Magnetic moments of FeV2O3F6 (C2)

The starting structure is that of VOF2 (C2), with the V on one of its sites replaced by Fe.

Method
VASP relaxed the atoms and the lattice in PBE+U, with PBE PAW potentials (O, F, V_pv, Fe_pv), a 520 eV cutoff, Gaussian smearing of 0.05 eV, U = 3.25 eV on V d, U = 5.3 eV on Fe d and 4×4×4 k-points along the computed cell's own vectors. r2SCAN was run once at that geometry, with no U, from the same starting spins. The spins are collinear and spin–orbit coupling is left out, so no moment has an orbital part. An atom's moment is the part within a sphere round it, so the atoms' moments needn't add up to the cell's. In a test, such moments on V to Ni lay typically 0.2 to 0.4 μB from measured ordered moments. In a test, a search of spin orders like the one below ended with antiparallel spins for three in four known antiferromagnets, and with parallel ones for seven in eight ferromagnets.

Computing times, on virtual CPUs of a shared server
Method | k-points | Work | Runs | Total CPU time
PBE+U (VASP) | 4×4×4 | 1 cell of 24 atoms, relaxed | 7 | 7.4 h
r2SCAN (VASP) | 4×4×4 | 1 cell of 24 atoms, fixed geometry | 1 | 2.6 h
A total includes any relaxation, mostly from another method's geometry, and further runs for band edges, spin states, other properties or references, whose cells and meshes can differ.

The PBE+U formation energy is against the pure elements, each relaxed by the same method but with no U on V or Fe. It includes the fitted corrections of Wang et al. (2021) that the Materials Project uses: −0.687 eV for each O, −0.462 eV for each F, −1.700 eV for each V and −2.256 eV for each Fe. In a test on known compounds, such values lay typically 0.05 eV per atom from measured enthalpies, and over 0.18 in one case of ten. It doesn't show whether the crystal is stable against other compounds.

Results
Net spin moment of the 24-atom cell: PBE+U gives 8.00 μB, r2SCAN gives 7.99 μB
Formation energy: PBE+U gives −2.579 eV/atom
Volume: PBE+U gives 13.27 Å³ per atom

In PBE+U the state given has antiparallel spins that don't cancel, and a gap at the computed k-points. Its spins started with sizes of 3 μB on some of the V and 5 μB on Fe. The crystal was first relaxed from a start with parallel spins, and two other patterns of signs were then tried at that geometry. The lower lay 2 meV per atom of Fe or V below the first state, so it was relaxed in its turn and is the one given. The first had parallel spins, with a net moment of 12.00 μB for this cell. So small a difference leaves the true order open. The relaxation kept the symmetry of the atoms and their starting spins. Any distortions of under 0.02 Å were then averaged out.

Structure
The crystal is monoclinic (C2). Its 24-atom cell in POSCAR format:
FeV2O3F6
1.0
0 5.2081 0
-1.0731 0 5.228
11.6921 -2.604 0.0256
O F V Fe
6 12 4 2
Direct
0.2515 0.799 0.185
0.0666 0.201 0.815
0.9039 0.4743 0.5234
0.6022 0.6321 0.8514
0.7508 0.3679 0.1486
0.3806 0.5257 0.4766
0.0094 0 0
0.3076 0.3232 0.2038
0.3352 0.5 0
0.6695 0.6825 0.332
0.6964 0.8482 0.1309
0.5655 0.1518 0.8691
0.1037 0.6768 0.7962
0.9633 0.9646 0.5252
0.0021 0.1479 0.3346
0.3376 0.3175 0.668
0.4381 0.0354 0.4748
0.6675 0.8521 0.6654
0.6387 0.7337 0.4992
0.5025 0.5877 0.1677
0.3347 0.4123 0.8323
0.1395 0.2663 0.5008
0.8346 0.9128 0.8344
0.0003 0.0872 0.1656

Spin moments in μB, in the same order of atoms:
PBE+U: 0.08 0.08 0.15 0.09 0.09 0.15 0.14 0.06 0.00 0.00 0.05 0.05 0.06 0.00 0.05 0.00 0.00 0.05 −1.10 0.09 0.09 −1.10 4.40 4.40
r2SCAN: 0.13 0.13 0.19 0.16 0.16 0.19 0.18 0.07 0.00 0.00 0.07 0.07 0.07 0.00 0.06 0.00 0.00 0.06 −1.09 0.04 0.04 −1.09 4.22 4.22